Relaxed structures: InN

Superlattices of InN and ScN were built with (110) interfaces. Each has n planes of In and then n of Sc, and n was varied. Each stands free: its atoms and lattice relaxed, so the two kinds of layer share one in-plane lattice. The two pure crystals are given unstrained, in the same structure.

InN (F-43m), relaxed in r2SCAN (VASP):
{"group": "F-43m", "cell": {"a": 5.004}, "sites": [["In", "4a", 0, 0, 0], ["N", "4c", 0.25, 0.25, 0.25]]}

InN (F-43m), relaxed in LDA (Quantum ESPRESSO):
{"group": "F-43m", "cell": {"a": 4.933}, "sites": [["In", "4a", 0, 0, 0], ["N", "4c", 0.25, 0.25, 0.25]]}

InN (F-43m), relaxed in TPSS (VASP):
{"group": "F-43m", "cell": {"a": 5.042}, "sites": [["In", "4a", 0, 0, 0], ["N", "4c", 0.25, 0.25, 0.25]]}

InN (F-43m), relaxed in B1WC (VASP):
{"group": "F-43m", "cell": {"a": 4.957}, "sites": [["In", "4a", 0, 0, 0], ["N", "4c", 0.25, 0.25, 0.25]]}

ScInN2 (P-4m2), 1 + 1 superlattice, relaxed in r2SCAN (VASP):
{"group": "P-4m2", "cell": {"a": 3.515, "c": 4.881}, "sites": [["In", "1c", 0.5, 0.5, 0.5], ["N", "2g", 0, 0.5, 0.7623], ["Sc", "1a", 0, 0, 0]]}

ScInN2 (P-4m2), 1 + 1 superlattice, relaxed in PBEsol (VASP):
{"group": "P-4m2", "cell": {"a": 3.499, "c": 4.848}, "sites": [["In", "1c", 0.5, 0.5, 0.5], ["N", "2g", 0, 0.5, 0.7635], ["Sc", "1a", 0, 0, 0]]}

ScInN2 (P-4m2), 1 + 1 superlattice, relaxed in LDA (Quantum ESPRESSO):
{"group": "P-4m2", "cell": {"a": 3.465, "c": 4.785}, "sites": [["In", "1c", 0.5, 0.5, 0.5], ["N", "2g", 0, 0.5, 0.7628], ["Sc", "1a", 0, 0, 0]]}

ScInN2 (P-4m2), 1 + 1 superlattice, relaxed in TPSS (VASP):
{"group": "P-4m2", "cell": {"a": 3.535, "c": 4.897}, "sites": [["In", "1c", 0.5, 0.5, 0.5], ["N", "2g", 0, 0.5, 0.7642], ["Sc", "1a", 0, 0, 0]]}

ScInN2 (P-4m2), 1 + 1 superlattice, relaxed in B1WC (VASP):
{"group": "P-4m2", "cell": {"a": 3.487, "c": 4.829}, "sites": [["In", "1c", 0.5, 0.5, 0.5], ["N", "2g", 0, 0.5, 0.7622], ["Sc", "1a", 0, 0, 0]]}

ScInN2 (Pmn21), 2 + 2 superlattice, relaxed in r2SCAN (VASP):
{"group": "Pmn2_1", "cell": {"a": 3.508, "b": 6.952, "c": 4.943}, "sites": [["In", "2a", 0, 0.3705, 0.001], ["N", "2a", 0, 0.1161, 0.2588], ["N", "2a", 0, 0.6306, 0.2426], ["Sc", "2a", 0, 0.8774, 0.9976]]}

ScInN2 (Pmn21), 2 + 2 superlattice, relaxed in PBEsol (VASP):
{"group": "Pmn2_1", "cell": {"a": 3.492, "b": 6.911, "c": 4.915}, "sites": [["In", "2a", 0, 0.3698, 0.0008], ["N", "2a", 0, 0.1151, 0.2599], ["N", "2a", 0, 0.6311, 0.2418], ["Sc", "2a", 0, 0.878, 0.9975]]}

ScInN2 (Pmm2), 3 + 3 superlattice, relaxed in r2SCAN (VASP):
{"group": "Pmm2", "cell": {"a": 3.505, "b": 10.444, "c": 4.943}, "sites": [["In", "1a", 0, 0, 0.9983], ["In", "2h", 0.5, 0.1714, 0.499], ["N", "1b", 0, 0.5, 0.7474], ["N", "1c", 0.5, 0, 0.2542], ["N", "2g", 0, 0.1726, 0.7567], ["N", "2h", 0.5, 0.3408, 0.2413], ["Sc", "1d", 0.5, 0.5, 0.5034], ["Sc", "2g", 0, 0.3371, 0.0013]]}

ScInN2 (Pmm2), 3 + 3 superlattice, relaxed in PBEsol (VASP):
{"group": "Pmm2", "cell": {"a": 3.488, "b": 10.383, "c": 4.917}, "sites": [["In", "1a", 0, 0, 0.9983], ["In", "2h", 0.5, 0.1722, 0.4991], ["N", "1b", 0, 0.5, 0.7466], ["N", "1c", 0.5, 0, 0.255], ["N", "2g", 0, 0.1733, 0.7576], ["N", "2h", 0.5, 0.3417, 0.2401], ["Sc", "1d", 0.5, 0.5, 0.5037], ["Sc", "2g", 0, 0.3379, 0.0015]]}

ScN (F-43m), relaxed in r2SCAN (VASP):
{"group": "F-43m", "cell": {"a": 4.884}, "sites": [["N", "4c", 0.25, 0.25, 0.25], ["Sc", "4a", 0, 0, 0]]}

ScN (F-43m), relaxed in LDA (Quantum ESPRESSO):
{"group": "F-43m", "cell": {"a": 4.799}, "sites": [["N", "4c", 0.25, 0.25, 0.25], ["Sc", "4a", 0, 0, 0]]}

ScN (F-43m), relaxed in TPSS (VASP):
{"group": "F-43m", "cell": {"a": 4.895}, "sites": [["N", "4c", 0.25, 0.25, 0.25], ["Sc", "4a", 0, 0, 0]]}

ScN (F-43m), relaxed in B1WC (VASP):
{"group": "F-43m", "cell": {"a": 4.842}, "sites": [["N", "4c", 0.25, 0.25, 0.25], ["Sc", "4a", 0, 0, 0]]}
